Relaxed structures: In2BPSb2

Films of In2BPSb2 with (11-20) faces were cut to different thicknesses. Each has the bulk's composition, and bare surfaces. Indices refer to the conventional cell of the ordered crystal (P3m1). The in-plane lattice was held at the bulk's, and all atoms relaxed.

The (11-20) surface of In2BPSb2 (P3m1), 4.2 Å film, relaxed in PBE:
12
Lattice="10.6017 0 0 0 7.2527 0 0 0 15.0931" pbc="T T F"
Sb 2.19 3.637 5.964
P 5.963 6.354 6.278
Sb 9.952 1.429 6.716
B 0.28 3.471 7.149
In 3.589 5.835 7.119
In 7.18 1.032 7.416
In 7.18 4.658 7.677
B 0.28 7.098 7.944
In 3.589 2.209 7.974
Sb 9.952 5.056 8.377
P 5.963 2.727 8.815
Sb 2.19 0.01 9.129

The (11-20) surface of In2BPSb2 (P3m1), 6.3 Å film, relaxed in PBE:
18
Lattice="10.6017 0 0 0 7.2527 0 0 0 17.1863" pbc="T T F"
Sb 2.102 3.48 6.139
P 6.195 5.936 6.212
In 3.667 5.771 6.6
In 7.012 0.98 6.87
Sb 9.91 1.511 7.111
B 0.475 3.468 7.737
Sb 2.444 0.112 8.593
P 6.004 2.611 8.593
In 3.427 2.787 8.593
In 6.886 5.083 8.593
Sb 9.785 5.182 8.593
B 0.195 7.206 8.593
B 0.475 3.468 9.449
Sb 9.91 1.511 10.075
In 7.012 0.98 10.317
In 3.667 5.771 10.586
Sb 2.102 3.48 11.047
P 6.195 5.936 10.974

The (11-20) surface of In2BPSb2 (P3m1), 8.4 Å film, relaxed in PBE:
24
Lattice="10.6017 0 0 0 7.2527 0 0 0 19.2794" pbc="T T F"
Sb 2.065 3.52 5.862
P 6.193 6.035 6.237
In 3.666 5.763 6.657
Sb 10.101 1.324 6.753
In 7.247 0.961 7.065
B 0.227 3.495 7.173
In 3.455 2.579 8.252
In 6.965 4.963 8.458
P 6.027 2.558 8.631
Sb 2.353 0.033 8.655
B 0.068 0.07 8.7
Sb 9.942 4.961 8.679
Sb 9.942 1.334 10.6
B 0.068 3.696 10.579
Sb 2.353 3.66 10.625
P 6.027 6.184 10.648
In 6.965 1.337 10.822
In 3.455 6.206 11.028
B 0.227 7.122 12.106
In 7.247 4.587 12.214
Sb 10.101 4.95 12.527
In 3.666 2.137 12.622
P 6.193 2.409 13.043
Sb 2.065 7.147 13.418
